Relaxed structures: NbWAl6

Films of NbWAl6 with (010) faces were cut to different thicknesses. Each has the bulk's composition, and bare surfaces. Indices refer to the conventional cell of the ordered crystal (C2/m). On the tetragonal axes of the simpler crystal in which Nb and W aren't told apart, (010) is of the type {100}. The in-plane lattice was held at the bulk's, and all atoms relaxed.

NbWAl6 (C2/m), relaxed in r2SCAN (VASP):
{"group": "C2/m", "cell": {"a": 9.214, "b": 3.852, "c": 7.549, "beta": 114.2}, "sites": [["Al", "4i", 0.0024, 0.5, 0.2457], ["Al", "4i", 0.2495, 0, 0.8767], ["Al", "4i", 0.2498, 0.5, 0.6268], ["Nb", "2c", 0, 0, 0.5], ["W", "2a", 0, 0, 0]]}

The (010) surface of NbWAl6 (C2/m), 3.9 Å film, relaxed in r2SCAN (VASP):
16
Lattice="9.2112 -0.0101 0 -3.0837 6.8907 0 0 0 14.9303" pbc="T T F"
Nb 4.606 -0.005 6.465
Al 1.984 0.937 6.537
Al 5.679 2.61 6.481
Al 0.448 4.27 6.481
Al 4.144 5.943 6.537
Al 8.275 1.689 6.558
Al -2.148 5.192 6.558
W 3.064 3.44 6.719
W 0 0 8.211
Al 6.596 0.82 8.45
Al 4 1.742 8.372
Al 1.08 2.503 8.393
Al 5.047 4.378 8.393
Al 2.128 5.139 8.372
Al -0.468 6.06 8.45
Nb -1.542 3.445 8.465

The (010) surface of NbWAl6 (C2/m), 3.9 Å film, relaxed in PBEsol (GPAW):
16
Lattice="9.2155 0.0005 0 -3.0773 6.8758 0 0 0 14.9303" pbc="T T F"
Nb 4.608 0 6.501
Al 1.98 0.951 6.509
Al 8.304 1.706 6.531
Al 5.671 2.613 6.49
Al 0.467 4.263 6.49
Al -2.166 5.17 6.531
Al 4.158 5.925 6.509
W 3.069 3.438 6.742
W 0 0 8.188
Al 6.613 0.825 8.44
Al 3.981 1.732 8.4
Al 1.089 2.487 8.422
Nb -1.539 3.438 8.43
Al 5.049 4.39 8.422
Al 2.157 5.144 8.4
Al -0.475 6.051 8.44

The (010) surface of NbWAl6 (C2/m), 5.8 Å film, relaxed in r2SCAN (VASP):
24
Lattice="9.2112 -0.0101 0 -3.0837 6.8907 0 0 0 16.8605" pbc="T T F"
Nb 4.606 -0.005 6.535
Al 1.976 0.981 6.492
Al 8.287 1.613 6.548
Al 5.633 2.629 6.486
Al 0.495 4.251 6.486
Al -2.16 5.268 6.548
Al 4.151 5.9 6.492
W 3.064 3.44 6.713
W 0 0 8.43
Al 6.497 0.818 8.43
Al 3.868 1.714 8.43
Al 1.13 2.555 8.43
Nb -1.542 3.445 8.43
Al 4.998 4.325 8.43
Al 2.259 5.166 8.43
Al -0.369 6.062 8.43
W 3.064 3.44 10.148
Nb 4.606 -0.005 10.326
Al 8.287 1.613 10.312
Al -2.16 5.268 10.312
Al 1.976 0.981 10.369
Al 5.633 2.629 10.374
Al 0.495 4.251 10.374
Al 4.151 5.9 10.369

The (010) surface of NbWAl6 (C2/m), 5.8 Å film, relaxed in PBEsol (GPAW):
24
Lattice="9.2155 0.0005 0 -3.0773 6.8758 0 0 0 16.8605" pbc="T T F"
Al 1.986 0.977 6.477
Al 8.317 1.631 6.543
Al 5.637 2.623 6.479
Al 0.501 4.253 6.479
Al -2.179 5.245 6.543
Al 4.153 5.899 6.477
Nb 4.608 0 6.55
W 3.069 3.438 6.723
W 0 0 8.43
Al 6.511 0.827 8.43
Al 3.871 1.708 8.43
Al 1.13 2.549 8.43
Nb -1.539 3.438 8.43
Al 5.008 4.328 8.43
Al 2.267 5.168 8.43
Al -0.373 6.049 8.43
W 3.069 3.438 10.138
Nb 4.608 0 10.31
Al 8.317 1.631 10.317
Al -2.179 5.245 10.317
Al 1.986 0.977 10.384
Al 5.637 2.623 10.381
Al 0.501 4.253 10.381
Al 4.153 5.899 10.384

The (010) surface of NbWAl6 (C2/m), 7.7 Å film, relaxed in r2SCAN (VASP):
32
Lattice="9.2112 -0.0101 0 -3.0837 6.8907 0 0 0 18.7908" pbc="T T F"
Al 1.974 0.97 6.502
Al 8.307 1.611 6.517
Al 5.646 2.614 6.505
Al 0.481 4.266 6.505
Al -2.179 5.269 6.517
Al 4.153 5.911 6.502
Nb 4.606 -0.005 6.581
W 3.064 3.44 6.763
W 0 0 8.434
Al 6.529 0.838 8.407
Al 1.128 2.558 8.428
Nb -1.542 3.445 8.403
Al 4.999 4.322 8.428
Al -0.401 6.042 8.407
Al 3.859 1.726 8.471
Al 2.268 5.154 8.471
Al 8.416 1.704 10.32
Al -2.288 5.177 10.32
Nb 4.606 -0.005 10.388
Al 1.936 0.882 10.363
Al 5.746 2.592 10.383
W 3.064 3.44 10.357
Al 0.381 4.289 10.383
Al 4.192 5.999 10.363
W 0 0 12.027
Nb -1.542 3.445 12.21
Al 6.629 0.816 12.286
Al 3.968 1.819 12.274
Al 1.09 2.471 12.289
Al 5.038 4.41 12.289
Al 2.159 5.062 12.274
Al -0.501 6.065 12.286

The (010) surface of NbWAl6 (C2/m), 7.7 Å film, relaxed in PBEsol (GPAW):
32
Lattice="9.2155 0.0005 0 -3.0773 6.8758 0 0 0 18.7908" pbc="T T F"
Al 1.986 0.971 6.487
Al 8.336 1.625 6.505
Al 5.648 2.611 6.494
Al 0.49 4.266 6.494
Al -2.198 5.252 6.505
Al 4.152 5.906 6.487
Nb 4.608 0 6.602
W 3.069 3.438 6.775
W 0 0 8.44
Al 6.536 0.846 8.403
Al 1.13 2.555 8.428
Nb -1.539 3.438 8.399
Al 5.008 4.321 8.428
Al -0.398 6.03 8.403
Al 3.863 1.724 8.482
Al 2.275 5.153 8.482
Al 8.422 1.715 10.309
Al -2.284 5.161 10.309
Nb 4.608 0 10.392
Al 1.939 0.883 10.363
Al 5.748 2.592 10.387
W 3.069 3.438 10.351
Al 0.39 4.284 10.387
Al 4.199 5.993 10.363
W 0 0 12.016
Nb -1.539 3.438 12.189
Al 6.636 0.828 12.297
Al 3.949 1.814 12.285
Al 1.083 2.468 12.304
Al 5.056 4.409 12.304
Al 2.189 5.062 12.285
Al -0.498 6.048 12.297

The (010) surface of NbWAl6 (C2/m), 9.7 Å film, relaxed in r2SCAN (VASP):
40
Lattice="9.2112 -0.0101 0 -3.0837 6.8907 0 0 0 20.7211" pbc="T T F"
Al 1.966 0.965 6.483
Al 8.304 1.606 6.503
Al 5.655 2.619 6.502
Al 0.472 4.261 6.502
Al -2.177 5.275 6.503
Al 4.161 5.915 6.483
Nb 4.606 -0.005 6.596
W 3.064 3.44 6.763
Al 6.528 0.835 8.407
Al 1.131 2.555 8.433
Al 4.996 4.325 8.433
Al -0.401 6.045 8.407
W 0 0 8.502
Al 3.853 1.727 8.462
Nb -1.542 3.445 8.457
Al 2.275 5.154 8.462
Nb 4.606 -0.005 10.361
Al 1.92 0.865 10.361
Al 8.416 1.695 10.361
Al 5.741 2.581 10.361
W 3.064 3.44 10.361
Al 0.386 4.299 10.361
Al -2.288 5.186 10.361
Al 4.207 6.016 10.361
W 0 0 12.219
Al 6.528 0.835 12.314
Al 3.853 1.727 12.259
Al 1.131 2.555 12.288
Nb -1.542 3.445 12.265
Al 4.996 4.325 12.288
Al 2.275 5.154 12.259
Al -0.401 6.045 12.314
W 3.064 3.44 13.958
Nb 4.606 -0.005 14.126
Al 1.966 0.965 14.238
Al 8.304 1.606 14.218
Al 5.655 2.619 14.219
Al 0.472 4.261 14.219
Al -2.177 5.275 14.218
Al 4.161 5.915 14.238

The (010) surface of NbWAl6 (C2/m), 9.7 Å film, relaxed in PBEsol (GPAW):
40
Lattice="9.2155 0.0005 0 -3.0773 6.8758 0 0 0 20.7211" pbc="T T F"
Al 1.981 0.966 6.467
Al 8.333 1.623 6.5
Al 5.655 2.615 6.489
Al 0.484 4.262 6.489
Al -2.195 5.253 6.5
Al 4.157 5.91 6.467
Nb 4.608 0 6.616
W 3.069 3.438 6.777
Al 6.537 0.844 8.401
Al 1.131 2.55 8.43
Al 5.008 4.326 8.43
Al -0.399 6.032 8.401
W 0 0 8.501
Al 3.856 1.724 8.471
Nb -1.539 3.438 8.455
Al 2.282 5.152 8.471
Nb 4.608 0 10.361
Al 1.921 0.862 10.361
Al 8.425 1.706 10.361
Al 5.751 2.583 10.361
W 3.069 3.438 10.361
Al 0.387 4.293 10.361
Al -2.287 5.17 10.361
Al 4.218 6.014 10.361
W 0 0 12.22
Al 3.856 1.724 12.25
Al 2.282 5.152 12.25
Al 6.537 0.844 12.32
Al 1.131 2.55 12.291
Nb -1.539 3.438 12.266
Al 5.008 4.326 12.291
Al -0.399 6.032 12.32
W 3.069 3.438 13.944
Nb 4.608 0 14.106
Al 8.333 1.623 14.222
Al 5.655 2.615 14.232
Al 0.484 4.262 14.232
Al -2.195 5.253 14.222
Al 1.981 0.966 14.254
Al 4.157 5.91 14.254
